Relaxed structures from a DFT study of Pb on Bi's site in SrBi2Ta2O9 (Cmc21)

They can include metastable forms and reference structures, such as a clean host or a free molecule. Learned potentials proposed many of the starting structures, and made any amorphous part.

A periodic cell (Bi35O162PbSr18Ta36, atomic moments summing to 0.8 μB), relaxed in r2SCAN:
252
Lattice="12.5713 8.3291 0 12.5713 -8.3291 0 0 0 -16.6749" pbc="T T T"
Bi 7.532 -1.209 -16.303
Bi 17.6 -1.206 -16.306
Pb 5.061 1.601 -16.292
Bi 20.109 1.573 -16.303
Bi 17.596 4.344 -16.303
Bi 7.555 4.353 -16.288
O 10.457 -2.7 -15.523
O 14.693 -2.706 -15.524
O 2.099 0.072 -15.52
O 23.028 0.078 -15.52
O 10.449 2.855 -15.519
O 14.684 2.854 -15.522
O 10.874 -5.501 -15.402
O 14.258 -5.502 -15.402
O 10.873 0.053 -15.401
O 14.266 0.05 -15.402
O 10.877 5.605 -15.403
O 14.263 5.602 -15.403
O 6.297 -2.684 -15.109
O 18.848 -2.663 -15.107
O 6.266 0.072 -15.082
O 18.867 0.103 -15.109
O 18.84 2.873 -15.106
O 6.372 2.908 -15.044
O 12.57 -7.185 -14.082
O 12.572 -1.635 -14.086
O 8.622 -1.011 -14.116
O 16.517 -1.001 -14.111
O 3.945 1.77 -14.126
O 21.192 1.774 -14.11
O 12.57 3.92 -14.082
O 16.517 4.548 -14.115
O 8.634 4.578 -14.105
Ta 10.468 -6.926 -14.011
Ta 14.662 -6.929 -14.017
Sr 12.568 -4.152 -13.984
Ta 10.468 -1.374 -14.012
Ta 14.671 -1.375 -14.012
Sr 12.57 1.399 -13.99
Ta 10.475 4.183 -14.008
Ta 14.67 4.18 -14.011
Sr 12.572 6.952 -13.989
Bi 7.538 -4.333 -13.527
Bi 17.624 -4.326 -13.535
Bi 5.029 -1.55 -13.529
Bi 20.119 -1.548 -13.522
Bi 7.534 1.236 -13.519
Bi 17.598 1.219 -13.524
O 10.454 -2.857 -12.742
O 14.685 -2.857 -12.743
O 2.117 -0.078 -12.742
O 23.025 -0.08 -12.742
O 10.451 2.697 -12.741
O 14.687 2.695 -12.743
O 10.874 -5.608 -12.622
O 14.278 -5.61 -12.623
O 10.872 -0.055 -12.621
O 14.267 -0.057 -12.621
O 10.882 5.5 -12.618
O 14.269 5.498 -12.62
O 6.301 -2.861 -12.33
O 18.85 -2.863 -12.33
O 6.261 -0.082 -12.322
O 18.869 -0.086 -12.327
O 6.3 2.689 -12.308
O 18.838 2.691 -12.329
O 8.621 -4.549 -11.332
O 16.521 -4.546 -11.32
O 12.571 -3.924 -11.306
O 3.948 -1.772 -11.326
O 21.195 -1.771 -11.33
O 8.621 1.008 -11.324
O 16.518 1.003 -11.331
O 12.571 1.632 -11.305
O 12.572 7.188 -11.303
Sr 12.573 -6.947 -11.208
Ta 10.469 -4.176 -11.232
Ta 14.677 -4.175 -11.232
Sr 12.57 -1.399 -11.21
Ta 10.47 1.377 -11.231
Ta 14.67 1.377 -11.233
Sr 12.572 4.155 -11.207
Ta 10.472 6.93 -11.231
Ta 14.672 6.931 -11.231
Bi 7.536 -1.203 -10.749
Bi 17.601 -1.207 -10.745
Bi 5.026 1.571 -10.742
Bi 20.109 1.571 -10.746
Bi 7.542 4.345 -10.741
Bi 17.6 4.348 -10.748
O 10.455 -2.699 -9.962
O 14.686 -2.697 -9.963
O 2.116 0.079 -9.961
O 23.027 0.078 -9.961
O 10.456 2.854 -9.961
O 14.686 2.854 -9.962
O 10.873 -5.501 -9.843
O 14.269 -5.5 -9.842
O 10.875 0.052 -9.842
O 14.266 0.052 -9.842
O 10.875 5.605 -9.841
O 14.267 5.605 -9.842
O 6.299 -2.68 -9.55
O 18.841 -2.68 -9.549
O 6.269 0.098 -9.545
O 18.869 0.096 -9.548
O 6.3 2.873 -9.542
O 18.839 2.873 -9.549
O 8.622 -1.001 -8.552
O 16.518 -1.001 -8.552
O 21.192 1.776 -8.553
O 16.519 4.551 -8.551
O 12.57 -7.185 -8.524
Ta 10.469 -6.926 -8.453
Ta 14.67 -6.925 -8.452
O 12.57 -1.634 -8.524
Ta 10.469 -1.373 -8.454
Ta 14.669 -1.373 -8.453
O 3.947 1.776 -8.545
O 12.571 3.92 -8.523
Ta 10.471 4.18 -8.452
Ta 14.671 4.179 -8.452
O 8.623 4.554 -8.549
Sr 12.57 -4.153 -8.433
Sr 12.57 1.399 -8.431
Sr 12.571 6.953 -8.431
Bi 7.538 -4.337 -7.968
Bi 17.599 -4.336 -7.966
Bi 5.028 -1.561 -7.968
Bi 20.11 -1.559 -7.967
Bi 7.54 1.215 -7.965
Bi 17.599 1.215 -7.966
O 10.452 -2.857 -7.184
O 14.686 -2.857 -7.184
O 2.114 -0.081 -7.184
O 23.024 -0.08 -7.184
O 10.453 2.696 -7.183
O 14.686 2.694 -7.184
O 10.873 -5.607 -7.064
O 14.265 -5.607 -7.062
O 10.873 -0.056 -7.062
O 14.266 -0.056 -7.061
O 10.874 5.498 -7.062
O 14.267 5.497 -7.062
O 6.299 -2.866 -6.771
O 18.84 -2.864 -6.769
O 6.267 -0.089 -6.769
O 18.87 -0.089 -6.769
O 6.299 2.688 -6.77
O 18.839 2.687 -6.771
O 8.62 -4.55 -5.774
O 16.518 -4.549 -5.772
O 3.947 -1.773 -5.774
O 21.191 -1.774 -5.775
O 8.621 1.002 -5.771
O 16.518 1.003 -5.772
Sr 12.569 -6.949 -5.652
Ta 10.468 -4.175 -5.676
Ta 14.669 -4.176 -5.674
O 12.569 -3.92 -5.747
Sr 12.569 -1.397 -5.651
Ta 10.469 1.376 -5.674
Ta 14.67 1.376 -5.673
O 12.569 1.631 -5.745
Sr 12.569 4.155 -5.651
Ta 10.468 6.93 -5.674
Ta 14.67 6.93 -5.674
O 12.569 7.185 -5.746
Bi 7.534 -1.209 -5.186
Bi 17.6 -1.208 -5.187
Bi 5.029 1.569 -5.19
Bi 20.109 1.568 -5.186
Bi 7.541 4.345 -5.189
Bi 17.597 4.344 -5.19
O 10.454 -2.699 -4.404
O 14.685 -2.698 -4.404
O 2.114 0.079 -4.406
O 23.023 0.077 -4.404
O 10.452 2.852 -4.404
O 14.684 2.854 -4.405
O 10.872 -5.501 -4.287
O 14.264 -5.501 -4.286
O 10.874 0.05 -4.284
O 14.266 0.051 -4.283
O 10.872 5.604 -4.286
O 14.265 5.604 -4.285
O 6.293 -2.682 -3.992
O 18.838 -2.686 -3.99
O 6.267 0.095 -3.99
O 18.869 0.095 -3.989
O 6.3 2.87 -3.994
O 18.838 2.873 -3.992
O 12.568 -7.187 -2.97
O 12.572 -1.636 -2.963
O 8.621 -1.005 -2.994
O 16.518 -1.003 -2.993
O 3.944 1.784 -3.004
O 21.192 1.777 -2.996
O 12.567 3.918 -2.968
O 8.619 4.552 -2.997
O 16.515 4.553 -2.994
Ta 10.468 -6.926 -2.896
Ta 14.671 -6.926 -2.896
Sr 12.568 -4.154 -2.878
Ta 10.469 -1.374 -2.894
Ta 14.671 -1.374 -2.893
Sr 12.568 1.398 -2.872
Ta 10.466 4.179 -2.895
Ta 14.666 4.179 -2.895
Sr 12.568 6.952 -2.875
Bi 7.536 -4.334 -2.41
Bi 17.604 -4.335 -2.419
Bi 5.017 -1.565 -2.409
Bi 20.108 -1.562 -2.404
Bi 7.534 1.211 -2.41
Bi 17.598 1.218 -2.407
O 10.455 -2.858 -1.625
O 14.699 -2.863 -1.625
O 2.117 -0.083 -1.63
O 23.026 -0.078 -1.626
O 10.448 2.695 -1.626
O 14.683 2.693 -1.628
O 10.873 -5.606 -1.506
O 14.255 -5.609 -1.508
O 10.87 -0.055 -1.504
O 14.266 -0.058 -1.504
O 10.869 5.497 -1.505
O 14.261 5.496 -1.506
O 6.295 -2.863 -1.215
O 18.834 -2.861 -1.207
O 6.257 -0.089 -1.212
O 18.871 -0.084 -1.21
O 6.322 2.709 -1.228
O 18.839 2.69 -1.214
O 16.512 -4.588 -0.218
O 8.619 -4.546 -0.216
O 12.574 -3.921 -0.189
O 3.942 -1.786 -0.219
O 21.192 -1.763 -0.214
O 8.617 1.001 -0.213
O 16.517 1.007 -0.217
O 12.568 1.632 -0.188
O 12.568 7.184 -0.195
Sr 12.564 -6.954 -0.097
Ta 10.466 -4.177 -0.116
Ta 14.656 -4.182 -0.117
Sr 12.569 -1.395 -0.092
Ta 10.465 1.378 -0.114
Ta 14.669 1.377 -0.115
Sr 12.567 4.154 -0.093
Ta 10.471 6.931 -0.117
Ta 14.668 6.929 -0.118

A periodic cell (Bi15O72PbSr8Ta16, charge +1), relaxed in HSE06:
112
Lattice="0 0 -11.1166 0 11.1055 -5.5583 12.5713 -2.7764 0" pbc="T T T"
O 10.526 8.358 -15.52
O 1.657 8.323 -15.445
O 6.239 8.497 -15.098
O 3.907 7.328 -14.167
O 8.657 4.524 -14.139
O 0.017 6.663 -14.051
Ta 10.493 4.165 -14.015
Ta 2.071 6.926 -14.01
Sr 12.57 6.943 -14.017
Bi 4.99 4.003 -13.447
Bi 7.499 6.784 -13.448
Bi 4.989 9.57 -13.429
O 10.462 8.255 -12.757
O 10.48 2.692 -12.743
O 2.202 5.438 -12.743
O 10.878 5.498 -12.654
O 1.692 8.261 -12.651
O 6.238 2.667 -12.283
O 6.278 5.435 -12.316
O 6.238 8.206 -12.33
O 0.006 9.97 -11.353
O 8.639 1.01 -11.332
O 3.89 3.476 -11.33
O 0.042 4.412 -11.329
O 8.648 6.575 -11.332
Ta 10.497 6.937 -11.251
O 3.92 9.327 -11.345
Sr 12.541 -1.438 -11.248
Ta 10.462 1.362 -11.248
Ta 2.041 4.109 -11.241
Sr 12.562 4.144 -11.238
Ta 2.075 9.703 -11.25
Bi 7.467 -1.16 -10.676
Bi 5.017 7.161 -10.685
Pb 5.203 1.732 -10.646
Bi 7.621 4.458 -10.641
O 1.971 -0.005 -9.98
O 10.48 2.817 -9.968
O 2.179 5.564 -9.969
O 10.47 8.381 -9.963
O 10.902 0.018 -9.887
O 1.613 2.789 -9.883
O 10.906 5.585 -9.894
O 1.686 8.345 -9.893
O 6.249 0.199 -9.553
O 6.235 8.493 -9.554
O 6.319 5.745 -9.531
O 6.391 3.025 -9.438
O 3.911 1.64 -8.931
O 8.633 -1.047 -8.634
O 8.686 4.603 -8.59
O 0.014 6.66 -8.576
Ta 10.46 -1.386 -8.482
O 0.024 1.141 -8.497
Ta 2.053 1.366 -8.512
Ta 10.507 4.169 -8.471
Ta 2.074 6.929 -8.474
Sr 12.567 6.943 -8.466
O 3.911 7.367 -8.539
Sr 12.564 1.37 -8.441
Bi 5.1 4.073 -7.89
Bi 7.546 6.836 -7.887
Bi 4.933 9.508 -7.886
Bi 7.53 1.257 -7.829
O 2.161 -0.089 -7.218
O 10.471 2.705 -7.193
O 2.102 5.471 -7.19
O 10.448 8.248 -7.188
O 10.839 -0.062 -7.107
O 1.819 2.699 -7.122
O 10.9 5.483 -7.097
O 1.655 8.25 -7.11
O 6.29 -0.128 -6.766
O 6.326 5.453 -6.79
O 6.257 8.263 -6.775
O 6.241 2.656 -6.741
O 8.636 1.045 -5.781
O 0.001 4.343 -5.811
O 8.651 6.538 -5.778
O 12.551 7.146 -5.816
O 3.883 9.287 -5.8
Sr -0.001 1.388 -5.691
Ta 10.489 1.368 -5.688
O 3.952 3.821 -5.721
Ta 2.109 4.139 -5.685
Sr -0.001 6.883 -5.673
Ta 10.496 6.904 -5.69
Ta 2.034 9.666 -5.695
Bi 7.509 -1.187 -5.099
Bi 4.989 1.62 -5.071
Bi 7.544 4.389 -5.074
Bi 4.987 7.166 -5.093
O 2.087 0.045 -4.414
O 10.523 2.817 -4.403
O 2.063 5.585 -4.401
O 10.862 0.02 -4.323
O 1.677 2.789 -4.339
O 10.902 5.561 -4.319
O 6.281 0.152 -3.971
O 6.28 5.7 -3.971
O 6.249 2.923 -3.919
O 12.555 -1.649 -2.986
O 8.626 -1.004 -2.981
O 3.894 1.794 -3.012
Ta 10.469 -1.384 -2.902
Ta 2.056 1.384 -2.903
Sr 12.56 1.376 -2.909
Bi 7.469 1.199 -2.342
O 2.102 -0.096 -1.646
O 1.635 2.71 -1.552
O 10.884 -0.052 -1.535
O 6.112 0.023 -1.126

A periodic cell (Bi15O72PbSr8Ta16, charge -1), relaxed in HSE06:
112
Lattice="0 0 -11.1166 0 11.1055 -5.5583 12.5713 -2.7764 0" pbc="T T T"
O 10.482 8.392 -15.518
O 1.674 8.374 -15.422
O 6.261 8.441 -15.134
O 12.555 3.927 -14.109
O 8.652 4.555 -14.129
O 3.913 7.297 -14.134
Ta 10.488 4.181 -14.016
Ta 2.077 6.961 -14.019
Sr 0.001 9.74 -13.994
Bi 5.046 3.987 -13.48
Bi 7.555 6.743 -13.464
Bi 5.066 9.547 -13.509
O 10.471 2.71 -12.739
O 2.034 5.5 -12.743
O 10.5 8.26 -12.74
O 1.694 2.735 -12.631
O 10.89 5.505 -12.638
O 1.681 8.284 -12.641
O 6.307 2.688 -12.38
O 6.272 8.202 -12.359
O 6.306 5.432 -12.342
O 3.927 3.921 -11.397
O 8.657 6.589 -11.368
O 8.646 1.006 -11.331
O 12.558 1.624 -11.302
O 3.914 9.342 -11.344
O -0.001 9.953 -11.304
Sr 0.011 1.389 -11.21
Ta 10.487 1.382 -11.231
Ta 2.095 4.17 -11.238
Sr 0.001 6.929 -11.217
Ta 10.489 6.929 -11.232
Ta 2.085 9.707 -11.231
Pb 4.908 1.475 -10.773
Bi 7.556 -1.207 -10.679
Bi 7.487 4.285 -10.685
Bi 5.043 7.141 -10.713
O 10.466 2.841 -9.954
O 2.067 5.621 -9.953
O 10.493 8.39 -9.955
O 10.881 0.045 -9.86
O 2.112 0.056 -9.934
O 1.739 2.819 -9.861
O 10.884 5.592 -9.86
O 1.675 8.369 -9.86
O 6.296 5.688 -9.578
O 6.264 8.475 -9.571
O 6.32 0.052 -9.505
O 6.304 2.902 -9.498
O 12.568 -1.621 -8.55
O 8.662 -1.031 -8.562
O 3.913 7.318 -8.581
O 12.565 3.919 -8.53
Ta 10.486 4.18 -8.451
O 8.654 4.556 -8.549
Ta 2.081 6.959 -8.45
Ta 10.5 -1.375 -8.449
Ta 2.097 1.409 -8.432
O 3.911 1.776 -8.387
Sr 0.002 4.179 -8.441
Sr 0.001 9.735 -8.441
Bi 7.496 1.208 -7.978
Bi 5.034 3.921 -7.965
Bi 7.537 6.72 -7.926
Bi 5.054 9.52 -7.923
O 2.056 -0.068 -7.166
O 10.471 2.708 -7.179
O 2.091 5.486 -7.18
O 10.48 8.262 -7.185
O 10.89 -0.046 -7.076
O 1.635 2.737 -7.071
O 10.898 5.508 -7.079
O 1.68 8.285 -7.079
O 6.297 -0.125 -6.783
O 6.264 2.629 -6.778
O 6.316 5.389 -6.794
O 6.249 8.159 -6.794
O 8.655 0.991 -5.763
O 3.901 3.762 -5.778
O 8.658 6.563 -5.803
O 3.916 9.322 -5.788
O 0.007 9.973 -5.756
Sr 12.567 -1.407 -5.654
Ta 10.48 1.379 -5.675
O 12.562 1.646 -5.746
Ta 2.076 4.152 -5.676
Sr 12.568 4.152 -5.66
Ta 10.49 6.936 -5.679
Ta 2.087 9.716 -5.671
Bi 5.03 1.582 -5.16
Bi 7.537 4.338 -5.157
Bi 7.549 -1.164 -5.142
Bi 5.037 7.108 -5.146
O 2.091 0.059 -4.386
O 10.462 2.84 -4.396
O 2.083 5.615 -4.398
O 10.901 0.042 -4.301
O 1.671 2.817 -4.298
O 10.886 5.601 -4.307
O 6.307 0.146 -4.005
O 6.271 2.906 -4.037
O 6.32 5.679 -4.02
O 8.662 -1.016 -3.035
O 0.006 1.145 -2.964
O 3.92 1.777 -3.012
Ta 10.493 -1.371 -2.897
Ta 2.088 1.408 -2.894
Sr -0.001 4.184 -2.88
Bi 7.533 1.218 -2.351
O 2.102 -0.06 -1.612
O 10.881 -0.047 -1.519
O 6.351 -0.176 -1.248

A periodic cell (Bi15O72PbSr8Ta16, net moment 1 μB), relaxed in HSE06:
112
Lattice="0 0 -11.1166 0 11.1055 -5.5583 12.5713 -2.7764 0" pbc="T T T"
O 10.484 8.385 -15.521
O 1.675 8.359 -15.428
O 6.253 8.468 -15.121
O 8.652 4.545 -14.126
O 0 6.687 -14.089
O 3.915 7.319 -14.136
Ta 10.49 4.175 -14.014
Ta 2.079 6.95 -14.015
Sr 0 9.728 -14.004
Bi 5.016 3.977 -13.458
Bi 7.53 6.749 -13.459
Bi 5.029 9.54 -13.471
O 10.473 2.701 -12.744
O 2.109 5.475 -12.742
O 10.478 8.257 -12.748
O 1.665 2.726 -12.647
O 10.888 5.501 -12.644
O 1.682 8.277 -12.645
O 6.25 2.632 -12.332
O 6.301 5.412 -12.332
O 6.255 8.192 -12.343
O 8.654 6.568 -11.351
O 3.918 9.334 -11.352
O 8.647 0.999 -11.343
O 3.91 3.726 -11.347
O 0.003 4.41 -11.317
O 0.001 9.963 -11.326
Sr 12.563 -1.407 -11.226
Ta 10.48 1.375 -11.237
Ta 2.066 4.146 -11.236
Sr 0 6.927 -11.226
Ta 10.493 6.933 -11.24
Ta 2.082 9.707 -11.239
Bi 7.522 -1.198 -10.689
Pb 5.067 1.636 -10.663
Bi 7.566 4.377 -10.661
Bi 5.033 7.145 -10.69
O 2.075 0.045 -9.96
O 10.468 2.836 -9.961
O 2.106 5.604 -9.961
O 10.478 8.389 -9.962
O 10.89 0.038 -9.869
O 1.668 2.81 -9.871
O 10.897 5.592 -9.874
O 1.681 8.364 -9.873
O 6.319 5.721 -9.559
O 6.252 8.486 -9.562
O 6.292 0.127 -9.542
O 6.353 2.967 -9.474
O 8.648 -1.02 -8.582
O 3.919 1.765 -8.616
O 8.67 4.584 -8.57
O 3.917 7.329 -8.566
Ta 10.481 -1.377 -8.461
O 0.002 1.141 -8.537
Ta 2.071 1.394 -8.469
Ta 10.5 4.178 -8.458
O 0.001 6.684 -8.549
Ta 2.081 6.95 -8.459
Sr 12.568 1.394 -8.44
Sr 0.002 9.73 -8.448
Bi 7.526 1.218 -7.898
Bi 5.062 3.992 -7.917
Bi 7.549 6.764 -7.903
Bi 5.014 9.524 -7.903
O 2.102 -0.071 -7.19
O 10.47 2.706 -7.188
O 2.095 5.481 -7.185
O 10.471 8.256 -7.187
O 10.88 -0.052 -7.088
O 1.699 2.721 -7.092
O 10.901 5.5 -7.085
O 1.672 8.274 -7.09
O 6.3 -0.136 -6.779
O 6.254 2.634 -6.761
O 6.325 5.412 -6.787
O 6.253 8.189 -6.781
O 8.649 1.009 -5.786
O 12.568 1.623 -5.77
O 3.921 3.781 -5.775
O 8.655 6.549 -5.791
O 12.568 7.18 -5.767
O 3.908 9.309 -5.794
Sr -0.001 1.378 -5.668
Ta 10.487 1.376 -5.681
Ta 2.087 4.15 -5.68
Sr 0.001 6.92 -5.662
Ta 10.493 6.925 -5.68
Ta 2.075 9.701 -5.681
Bi 7.534 -1.187 -5.13
Bi 5.02 1.592 -5.118
Bi 7.538 4.356 -5.116
Bi 5.02 7.135 -5.125
O 2.091 0.057 -4.401
O 10.482 2.834 -4.402
O 2.086 5.606 -4.4
O 10.886 0.037 -4.311
O 1.675 2.811 -4.314
O 10.891 5.587 -4.309
O 6.307 0.149 -4
O 6.253 2.921 -3.984
O 6.302 5.69 -3.999
O 12.567 -1.638 -2.981
O 8.65 -1.005 -3.014
O 3.909 1.782 -3.013
Ta 10.488 -1.377 -2.9
Ta 2.075 1.4 -2.898
Sr 12.567 1.397 -2.891
Bi 7.525 1.185 -2.347
O 2.095 -0.075 -1.629
O 10.885 -0.05 -1.527
O 6.295 -0.14 -1.219

A periodic cell (Bi15O72PbSr8Ta16, charge -1), relaxed in DD-RSH-CAM:
112
Lattice="0 0 -11.1166 0 11.1055 -5.5583 12.5713 -2.7764 0" pbc="T T T"
O 10.514 8.367 -15.504
O 1.666 8.362 -15.446
O 6.225 8.485 -15.136
O 8.677 4.549 -14.151
O 3.884 7.291 -14.155
O 12.555 3.939 -14.122
Ta 10.506 4.18 -14.023
Ta 2.056 6.96 -14.027
Sr 0.001 9.744 -14.01
Bi 5.064 9.532 -13.451
Bi 5.043 3.975 -13.426
Bi 7.557 6.728 -13.409
O 1.683 2.749 -12.657
O 10.506 2.734 -12.725
O 2.003 5.525 -12.729
O 10.897 5.519 -12.663
O 1.672 8.298 -12.667
O 10.536 8.286 -12.725
O 6.273 2.641 -12.386
O 6.236 8.155 -12.362
O 6.34 5.384 -12.344
O 8.673 1.011 -11.353
O 3.897 3.92 -11.414
O 8.685 6.602 -11.389
O 3.887 9.349 -11.372
O 12.559 1.612 -11.313
O -0.001 9.94 -11.316
Sr 0.011 1.384 -11.226
Ta 10.506 1.382 -11.238
Ta 2.072 4.168 -11.246
Sr 0.001 6.926 -11.234
Ta 10.51 6.929 -11.239
Ta 2.066 9.707 -11.24
Pb 4.92 1.486 -10.713
Bi 5.039 7.157 -10.655
Bi 7.562 -1.198 -10.619
Bi 7.492 4.301 -10.622
O 2.079 0.035 -9.924
O 10.888 0.033 -9.884
O 1.726 2.808 -9.886
O 10.501 2.818 -9.941
O 2.036 5.597 -9.941
O 10.892 5.58 -9.885
O 1.668 8.357 -9.884
O 10.526 8.367 -9.942
O 6.332 5.737 -9.581
O 6.225 8.525 -9.573
O 6.365 0.092 -9.496
O 6.277 2.948 -9.492
O 12.566 -1.609 -8.563
O 8.691 -1.04 -8.58
O 8.681 4.552 -8.576
O 3.886 7.316 -8.602
Ta 10.522 -1.375 -8.456
O 12.565 3.932 -8.543
Sr 0.001 4.184 -8.455
Ta 10.505 4.18 -8.459
Ta 2.061 6.96 -8.458
Sr 0.002 9.739 -8.456
Ta 2.077 1.41 -8.441
O 3.88 1.778 -8.414
Bi 7.502 1.19 -7.919
Bi 5.029 3.902 -7.916
Bi 7.54 6.707 -7.872
Bi 5.051 9.51 -7.864
O 2.022 -0.043 -7.153
O 10.504 2.734 -7.166
O 2.058 5.511 -7.167
O 10.515 8.286 -7.17
O 10.9 -0.033 -7.101
O 1.625 2.75 -7.095
O 10.905 5.521 -7.104
O 1.672 8.298 -7.104
O 6.334 -0.173 -6.785
O 6.224 2.577 -6.785
O 6.355 5.34 -6.803
O 6.211 8.114 -6.799
O 8.682 0.993 -5.787
O 12.562 1.634 -5.757
O 3.871 3.762 -5.799
O 8.685 6.568 -5.823
O 3.888 9.325 -5.809
O 0.007 9.96 -5.767
Sr 12.567 -1.41 -5.669
Ta 10.498 1.378 -5.682
Sr 12.568 4.148 -5.676
Ta 2.057 4.151 -5.683
Ta 10.51 6.935 -5.685
Ta 2.068 9.717 -5.678
Bi 7.553 -1.15 -5.084
Bi 5.027 1.595 -5.105
Bi 7.538 4.35 -5.106
Bi 5.034 7.12 -5.09
O 2.058 0.036 -4.375
O 10.494 2.817 -4.383
O 2.051 5.591 -4.385
O 10.908 0.029 -4.324
O 1.662 2.804 -4.321
O 10.894 5.588 -4.331
O 6.345 0.196 -4.007
O 6.233 2.955 -4.046
O 6.353 5.723 -4.026
O 8.689 -1.023 -3.052
O 0.005 1.157 -2.976
O 3.891 1.772 -3.034
Ta 10.513 -1.372 -2.904
Ta 2.068 1.407 -2.901
Sr 12.57 1.412 -2.897
Bi 7.537 1.206 -2.294
O 2.068 -0.037 -1.6
O 10.89 -0.033 -1.543
O 6.385 -0.215 -1.244

A periodic cell (Bi15O72PbSr8Ta16, net moment 1 μB), relaxed in DD-RSH-CAM:
112
Lattice="0 0 -11.1166 0 11.1055 -5.5583 12.5713 -2.7764 0" pbc="T T T"
O 1.666 8.346 -15.452
O 10.518 8.361 -15.508
O 6.216 8.511 -15.126
O 3.888 7.311 -14.156
O 8.68 4.538 -14.147
O -0.001 6.699 -14.101
Ta 10.51 4.174 -14.022
Ta 2.058 6.95 -14.023
Sr -0.001 9.73 -14.019
Bi 5.004 3.962 -13.397
Bi 7.53 6.733 -13.405
Bi 5.029 9.528 -13.42
O 10.506 2.726 -12.73
O 2.073 5.5 -12.729
O 10.896 5.514 -12.668
O 1.674 8.291 -12.669
O 10.513 8.282 -12.735
O 6.185 2.562 -12.325
O 6.336 5.36 -12.337
O 6.219 8.146 -12.348
O 8.675 1.004 -11.365
O 3.883 3.743 -11.364
O 8.681 6.576 -11.372
O 3.891 9.34 -11.376
O 0.001 4.398 -11.328
O 0.002 9.951 -11.337
Sr 12.563 -1.41 -11.243
Ta 10.502 1.375 -11.244
Ta 2.048 4.147 -11.242
Sr 0 6.924 -11.241
Ta 10.513 6.932 -11.247
Ta 2.062 9.707 -11.247
Bi 7.524 -1.187 -10.631
Pb 5.063 1.658 -10.606
Bi 7.572 4.392 -10.598
Bi 5.032 7.16 -10.635
O 2.039 0.02 -9.947
O 10.898 0.025 -9.893
O 1.657 2.798 -9.894
O 10.502 2.812 -9.948
O 2.07 5.581 -9.947
O 10.905 5.58 -9.897
O 1.675 8.352 -9.896
O 10.512 8.365 -9.949
O 6.36 5.774 -9.562
O 6.217 8.535 -9.568
O 6.329 0.173 -9.548
O 6.319 3.021 -9.468
O 8.676 -1.029 -8.6
O 3.893 1.76 -8.647
O 8.697 4.579 -8.588
O 0.002 6.698 -8.56
O 3.891 7.323 -8.588
Ta 10.501 -1.377 -8.468
O 0.002 1.153 -8.55
Ta 2.048 1.394 -8.481
Sr 12.569 1.399 -8.456
Ta 10.521 4.178 -8.464
Ta 2.062 6.95 -8.466
Sr 0.002 9.733 -8.463
Bi 5.064 3.987 -7.859
Bi 7.527 1.204 -7.845
Bi 7.555 6.755 -7.848
Bi 5.012 9.513 -7.848
O 2.068 -0.045 -7.178
O 10.507 2.731 -7.175
O 2.062 5.505 -7.172
O 10.504 8.281 -7.173
O 10.89 -0.039 -7.113
O 1.693 2.734 -7.119
O 10.909 5.514 -7.109
O 1.665 8.287 -7.114
O 6.336 -0.18 -6.783
O 6.216 2.59 -6.766
O 6.364 5.37 -6.792
O 6.217 8.142 -6.787
O 8.676 1.015 -5.812
O 12.569 1.609 -5.782
O 3.894 3.787 -5.793
O 8.682 6.554 -5.809
O 12.568 7.167 -5.778
O 3.882 9.315 -5.814
Sr 0 1.374 -5.684
Ta 10.507 1.376 -5.689
Ta 2.068 4.149 -5.688
Sr 0.001 6.915 -5.678
Ta 10.513 6.924 -5.686
Ta 2.056 9.699 -5.688
Bi 7.537 -1.174 -5.078
Bi 5.019 1.607 -5.06
Bi 7.539 4.366 -5.058
Bi 5.017 7.146 -5.072
O 2.058 0.034 -4.389
O 10.515 2.809 -4.389
O 2.053 5.582 -4.387
O 10.894 0.025 -4.335
O 1.668 2.798 -4.337
O 10.9 5.574 -4.332
O 6.347 0.196 -4.007
O 6.214 2.968 -3.98
O 6.335 5.733 -4.004
O 12.567 -1.626 -2.993
O 8.678 -1.009 -3.035
O 3.881 1.776 -3.031
Ta 10.509 -1.378 -2.908
Ta 2.055 1.399 -2.904
Sr 12.567 1.4 -2.905
Bi 7.525 1.162 -2.29
O 2.059 -0.051 -1.615
O 10.893 -0.037 -1.551
O 1.659 2.74 -1.554
O 6.341 -0.198 -1.227
